Trigonal Pb3Fe2WO9 from first principles

The starting structure is Materials Project mp-1224835.

Method
VASP relaxed the atoms and the lattice in PBE+U, with PBE PAW potentials (O, Fe_pv, W_sv, Pb_d), a 520 eV cutoff, Gaussian smearing of 0.05 eV, U = 5.3 eV on Fe d, U = 6.2 eV on W d and 5×5×3 k-points along the computed cell's own vectors. r2SCAN was run once at that geometry, with no U, from the same starting spins. The spins are collinear and spin–orbit coupling is left out, so no moment has an orbital part. An atom's moment is the part within a sphere round it, so the atoms' moments needn't add up to the cell's. In a test, such moments on V to Ni lay typically 0.2 to 0.4 μB from measured ordered moments. In a test, a search of spin orders like the one below ended with antiparallel spins for three in four known antiferromagnets, and with parallel ones for seven in eight ferromagnets.

Computing times, on virtual CPUs of a shared Intel Xeon server
Method | k-points | Work | Runs | Total CPU time
PBE+U (VASP) | 5×5×3 | 1 cell of 15 atoms, relaxed | 5 | 24 min
r2SCAN (VASP) | 5×5×3 | 1 cell of 15 atoms, fixed geometry | 1 | 14 min
A total includes any relaxation, mostly from another method's geometry, and further runs for band edges, spin states, other properties or references, whose cells and meshes can differ.

The PBE+U formation energy is against the pure elements, each relaxed by the same method but with no U on Fe or W. It includes the fitted corrections of Wang et al. (2021) that the Materials Project uses: −0.687 eV for each O, −2.256 eV for each Fe and −4.438 eV for each W. In a test on known compounds, such values lay typically 0.05 eV per atom from measured enthalpies, and over 0.18 in one case of ten. It doesn't show whether the crystal is stable against other compounds.

Structure
The crystal is trigonal (P-3m1). Its 15-atom cell in fractional coordinates:
a, b, c = 5.683, 5.683, 6.975 Å; α, β, γ = 90°, 90°, 120°
O 0.5 0.5 0
O 0 0.5 0
O 0.5 0 0
O 0.1611 0.8389 0.3366
O 0.8389 0.1611 0.6634
O 0.6779 0.8389 0.3366
O 0.3221 0.1611 0.6634
O 0.1611 0.3221 0.3366
O 0.8389 0.6779 0.6634
Fe 0.6667 0.3333 0.8316
Fe 0.3333 0.6667 0.1684
W 0 0 0.5
Pb 0 0 0
Pb 0.6667 0.3333 0.2873
Pb 0.3333 0.6667 0.7127

Spin moments in μB, in the same order of atoms:
PBE+U: 0.00 0.00 0.00 −0.05 0.05 −0.05 0.05 −0.05 0.05 4.25 −4.25 0.00 0.00 0.00 0.00
r2SCAN: 0.00 0.00 0.00 −0.07 0.07 −0.07 0.07 −0.07 0.07 4.05 −4.05 0.00 0.00 0.00 0.00

Results
Net spin moment of the 15-atom cell: PBE+U gives 0.00 μB, r2SCAN gives 0.00 μB
Formation energy: PBE+U gives −1.762 eV/atom
Volume: PBE+U gives 13.00 Å³ per atom

In PBE+U the state given has antiparallel spins that cancel, and a gap at the computed k-points. Its spins started with sizes of 5 μB on Fe. The crystal was first relaxed from a start with parallel spins, and one other pattern of signs was then tried at that geometry. That lay 138 meV per atom of Fe below the first state, so it was relaxed in its turn and is the one given. The first had parallel spins, with a net moment of 10.00 μB for this cell. An order that wasn't tried may lie lower. The relaxation kept the symmetry of the atoms and their starting spins. Any distortions of under 0.02 Å were then averaged out.